Trigonal CsRb2Ag3Sb2 from first principles

CsRb2Ag3Sb2 was modelled from CsRb2Ag3Bi2 (R-3m) by replacing Bi by Sb.

How was it computed?
We optimised the atoms and lattice with plane-wave HSE06 in VASP, keeping the symmetry. We then ran the hybrid DD-RSH-CAM (VASP) on the result. For comparison we relaxed it with r2SCAN (VASP) and the machine-learned potential PET-MAD-S 1.6.

Computing times, on virtual CPUs of a shared Intel Xeon server
Method | k-points | One run
HSE06 (VASP) | 2×2×2 | 7.7 min on 1 CPU
r2SCAN (VASP) | 5×5×5 | 2.6 min on 2 CPUs
DD-RSH-CAM (VASP) | 3×3×3 | 2.2 min on 12 CPUs
PET-MAD-S 1.6 | n/a | under 1 s on 1 CPU
One run is the wall time to compute the 8-atom cell from scratch, at fixed geometry with those k-points, plus any analysis of its bands, orbitals and charges, which differs between methods. One run of DD-RSH-CAM (VASP) leaves out the run for its permittivity. Semilocal runs correct the energies, forces and stresses of HSE06 (VASP) for a coarse k-mesh, and a single run's time leaves them out.

The DD-RSH-CAM k-mesh misses a band edge, which was reached by a step of 0.19 eV along the r2SCAN bands. Spin-orbit coupling is left out of the properties listed below, though the crystal holds Sb. DD-RSH-CAM is a range-separated dielectric-dependent hybrid on PBE, with full exact exchange at short range and a share 1/ε∞ at long range. Its range is here the published mean, and isn't fitted. By the cell's electronic permittivity in PBEsol, 1/ε∞ is 13.1%. The HSE06 k-mesh is coarse, which can put its gap about 0.1 eV off.

Where are the atoms?
The crystal is trigonal, R-3m (No. 166, hexagonal axes), with a = 6.537 Å, c = 23.250 Å. Its sites are Rb 6c (0, 0, 0.4118); Ag 9d (0, 1/2, 1/2); Cs 3a (0, 0, 0); Sb 6c (0, 0, 0.2505).

What does the calculation predict?
Property | HSE06 | r2SCAN | PET-MAD-S 1.6 | DD-RSH-CAM
Band gap (eV) | 1.81 | 1.47 | n/a | 2.01
Formation energy (eV/atom) | −0.421 | −0.441 | −0.429 | n/a
Volume per atom (Å³) | 35.85 | 34.92 | 34.92 | n/a
Bulk modulus (GPa) | 17 | 19 | 18 | n/a
Harmonic-mean electron mass (m_e) | n/a | 0.331 | n/a | n/a
Harmonic-mean hole mass (m_e) | n/a | 0.65 | n/a | n/a
Shear modulus (GPa) | 9 | 10 | 8 | n/a

In HSE06 the gap is indirect. Local-orbital PBEsol+D3 in the program SIESTA disagrees on the volume per atom, giving 32.06 Å³.

What is known of its stability?
At 0 K, PBEsol in the program VASP finds no imaginary vibration at the zone centre.